Relaxed structures: ZrSSe

One point defect at a time was put into ZrSSe: S vacancy (site 2 of 2); Se vacancy (site 2 of 2). The perfect cell has 24 atoms. Its lattice was held, and the atoms relaxed.

A neutral S vacancy (site 2 of 2) in ZrSSe (Pmn21), 24-atom cell, spin-polarized, relaxed in r2SCAN+D3(BJ):
23
Lattice="-3.7338 6.4528 0 -3.7338 -6.4528 0 -3.7338 0 12.229" pbc="T T T"
Zr -3.734 -6.034 0.012
S -5.616 -0.69 1.345
S -1.852 -0.69 1.345
Se -3.734 2.547 1.518
Se -3.734 -3.917 1.598
Se -7.468 -1.483 4.503
Se -3.734 -1.476 4.492
S -5.609 -4.675 4.684
S -5.593 1.778 4.684
Zr -5.602 -0.361 6.094
Zr -7.468 2.802 6.081
Zr -3.734 2.808 6.111
Zr -5.599 6.092 6.094
S -7.468 0.666 7.506
S -3.734 0.665 7.505
Se -5.589 -2.527 7.696
Se -5.612 3.926 7.696
Se -9.355 1.47 10.588
Se -5.58 1.47 10.588
S -7.468 -1.788 10.753
Zr -9.282 -2.84 12.201
Zr -5.653 -2.84 12.201
Zr -7.468 0.352 12.182

A neutral S vacancy (site 2 of 2) in ZrSSe (Pmn21), 24-atom cell, spin-polarized, relaxed in rVV10:
23
Lattice="-3.7682 6.5097 0 -3.7682 -6.5097 0 -3.7682 0 12.2221" pbc="T T T"
Zr -3.768 -6.067 0.017
S -5.674 -0.692 1.353
S -1.862 -0.692 1.353
Se -3.768 2.585 1.54
Se -3.768 -3.939 1.633
Se -7.536 -1.507 4.471
Se -3.768 -1.498 4.455
S -5.663 -4.723 4.665
S -5.641 1.787 4.665
Zr -5.656 -0.373 6.094
Zr -7.536 2.816 6.072
Zr -3.768 2.822 6.114
Zr -5.649 6.137 6.094
S -7.536 0.661 7.521
S -3.768 0.659 7.521
Se -5.637 -2.556 7.725
Se -5.668 3.953 7.725
Se -9.441 1.49 10.55
Se -5.632 1.49 10.55
S -7.536 -1.791 10.726
Zr -9.36 -2.858 12.185
Zr -5.713 -2.858 12.185
Zr -7.536 0.366 12.183

A neutral Se vacancy (site 2 of 2) in ZrSSe (Pmn21), 24-atom cell, spin-polarized, relaxed in r2SCAN+D3(BJ):
23
Lattice="-3.7338 6.4528 0 -3.7338 -6.4528 0 -3.7338 0 12.229" pbc="T T T"
Zr -3.734 -5.967 0.019
Zr -3.734 0.486 0
S -5.597 -0.552 1.41
S -1.871 -0.552 1.41
Se -3.734 -3.78 1.585
Se -3.734 2.658 1.57
Se -7.468 -1.568 4.468
S -5.586 -4.839 4.627
S -5.615 1.614 4.627
Zr -7.468 2.642 6.045
Zr -3.734 2.681 6.018
Zr -5.669 -0.455 6.144
Zr -5.533 5.998 6.144
S -3.734 0.521 7.439
S -7.468 0.559 7.545
Se -5.597 -2.679 7.628
Se -5.604 3.774 7.628
Se -9.341 1.59 10.63
Se -5.594 1.59 10.63
S -7.468 -1.647 10.79
S -7.468 4.817 10.803
Zr -9.335 -2.681 12.197
Zr -5.6 -2.681 12.197

A neutral Se vacancy (site 2 of 2) in ZrSSe (Pmn21), 24-atom cell, spin-polarized, relaxed in rVV10:
23
Lattice="-3.7682 6.5097 0 -3.7682 -6.5097 0 -3.7682 0 12.2221" pbc="T T T"
Zr -3.768 -6.025 0.027
Zr -3.768 0.483 0.008
S -5.648 -0.563 1.431
S -1.888 -0.563 1.431
Se -3.768 -3.817 1.616
Se -3.768 2.676 1.598
Se -7.536 -1.575 4.431
S -5.634 -4.869 4.604
S -5.67 1.641 4.604
Zr -7.536 2.652 6.044
Zr -3.768 2.709 6.015
Zr -5.728 -0.447 6.135
Zr -5.577 6.063 6.135
S -3.768 0.523 7.446
Se -5.641 -2.691 7.648
S -7.536 0.568 7.569
Se -5.664 3.819 7.648
Se -9.427 1.596 10.589
Se -5.645 1.596 10.589
S -7.536 -1.668 10.764
S -7.536 4.852 10.777
Zr -9.421 -2.709 12.182
Zr -5.651 -2.709 12.182
